Relaxed structures: HfPtS4

In HfPtS4, every Hf atom was replaced by Ti, Zr, Nb or Sn. Each began in the structure of HfPtS4, and the atoms and the lattice relaxed within its symmetry.

TiPtS4 (P2/m), held on the lattice of HfPtS4, relaxed in PBE+D3(BJ):
{"group": "P2/m", "cell": {"a": 5.635, "b": 3.595, "c": 5.881, "beta": 92.22}, "sites": [["Pt", "1a", 0, 0, 0], ["S", "2m", 0.2476, 0, 0.671], ["S", "2n", 0.2372, 0.5, 0.1628], ["Ti", "1f", 0, 0.5, 0.5]]}
